Relaxed structures: Ta4Co5

In Ta4Co5, every Co atom was replaced by Cu, Ru or Pt. Each began in the structure of Ta4Co5, and the atoms and the lattice relaxed within its symmetry.

Ta4Co5 (I4/mmm), relaxed in r2SCAN (VASP):
{"group": "I4/mmm", "cell": {"a": 8.043, "c": 3.748}, "sites": [["Co", "2a", 0, 0, 0], ["Co", "8h", 0.1616, 0.1616, 0.5], ["Ta", "8i", 0, 0.3051, 0]]}

Ta4Cu5 (I4/mmm), relaxed in PBEsol (Quantum ESPRESSO):
{"group": "I4/mmm", "cell": {"a": 8.619, "c": 3.497}, "sites": [["Cu", "2a", 0, 0, 0], ["Cu", "8h", 0.1661, 0.1661, 0.5], ["Ta", "8i", 0, 0.325, 0]]}

Ta4Ru5 (I4/mmm), relaxed in PBEsol (Quantum ESPRESSO):
{"group": "I4/mmm", "cell": {"a": 8.354, "c": 3.934}, "sites": [["Ru", "2a", 0, 0, 0], ["Ru", "8h", 0.1643, 0.1643, 0.5], ["Ta", "8i", 0, 0.3115, 0]]}

Ta4Pt5 (I4/mmm), relaxed in PBEsol (Quantum ESPRESSO):
{"group": "I4/mmm", "cell": {"a": 8.652, "c": 3.842}, "sites": [["Pt", "2a", 0, 0, 0], ["Pt", "8h", 0.1692, 0.1692, 0.5], ["Ta", "8i", 0, 0.3255, 0]]}

Ta4Pt5 (I4/mmm), held on the lattice of Ta4Co5, relaxed in r2SCAN (VASP):
{"group": "I4/mmm", "cell": {"a": 8.042, "c": 3.749}, "sites": [["Pt", "2a", 0, 0, 0], ["Pt", "8h", 0.1682, 0.1682, 0.5], ["Ta", "8i", 0, 0.3278, 0]]}

Ta4Pt5 (I4/mmm), held on the lattice of Ta4Co5, relaxed in PBEsol (Quantum ESPRESSO):
{"group": "I4/mmm", "cell": {"a": 8.003, "c": 3.719}, "sites": [["Pt", "2a", 0, 0, 0], ["Pt", "8h", 0.1682, 0.1682, 0.5], ["Ta", "8i", 0, 0.3279, 0]]}
